Crystal record: FeNiSi4 (P4/mmm)

The starting structure is that of FeSi2 (Cmce), with the Fe on one of its sites replaced by Ni.

Method
VASP relaxed the atoms and the lattice in PBE, with PBE PAW potentials (Si, Fe_pv, Ni_pv), a 520 eV cutoff, Gaussian smearing of 0.1 eV and 4×4×4 k-points along the computed cell's own vectors. The spins are collinear and spin–orbit coupling is left out, so no moment has an orbital part. An atom's moment is the part within a sphere round it, so the atoms' moments needn't add up to the cell's.

Computing times, on virtual CPUs of a shared Intel Xeon server
Method | k-points | Work | Runs | Total CPU time
PBE (VASP) | 4×4×4 | 1 cell of 24 atoms, relaxed | 5 | 3 h
A total includes any relaxation, mostly from another method's geometry, and further runs for band edges, spin states, other properties or references, whose cells and meshes can differ.

The PBE formation energy is against the pure elements, each relaxed by the same method, and has no fitted corrections. In a test on known compounds, such values lay typically 0.05 eV per atom from measured enthalpies, and over 0.18 in one case of ten. It doesn't show whether the crystal is stable against other compounds.

Structure
The crystal is tetragonal (P4/mmm). Its 24-atom cell in extended XYZ format, in Å:
24
Lattice="5.3853 -3.8124 0 5.3853 3.8124 0 0 0 7.6248" pbc="T T T"
Si 6.702 0 5.719
Si 9.453 0 1.906
Si 9.453 0 5.719
Si 6.702 0 1.906
Si 4.068 0 1.906
Si 1.317 0 5.719
Si 1.317 0 1.906
Si 4.068 0 5.719
Si 6.702 -1.906 3.812
Si 4.068 -1.906 0
Si 4.068 1.906 0
Si 6.702 1.906 3.812
Si 4.068 1.906 3.812
Si 6.702 1.906 0
Si 6.702 -1.906 0
Si 4.068 -1.906 3.812
Fe 5.385 -1.906 1.906
Fe 5.385 -1.906 5.719
Fe 5.385 1.906 1.906
Fe 5.385 1.906 5.719
Ni 8.078 0 0
Ni 8.078 0 3.812
Ni 2.693 0 0
Ni 2.693 0 3.812

Spin moments in μB, in the same order of atoms:
PBE: 0.00 0.00 0.00 0.00 0.00 0.00 0.00 0.00 0.00 0.00 0.00 0.00 0.00 0.00 0.00 0.00 0.00 0.00 0.00 0.00 0.00 0.00 0.00 0.00

Results
Property | Method and value
Net spin moment of the 24-atom cell | PBE gives 0.00 μB
Formation energy | PBE gives −0.370 eV/atom
Volume | PBE gives 13.05 Å³ per atom

In PBE the state given has no atom with a moment of 0.1 μB or more, and no gap or one of under 0.1 eV. Its spins started with sizes of 3 μB on Fe and 1.5 μB on Ni. The crystal was first relaxed from a start with parallel spins, and two other patterns of signs were then tried at that geometry. Both ended with much the same moments as the first. An order that wasn't tried may lie lower. The relaxation kept the symmetry of the atoms and their starting spins. Any distortions of under 0.02 Å were then averaged out. The crystal started in the space group Cmce and ended in P4/mmm.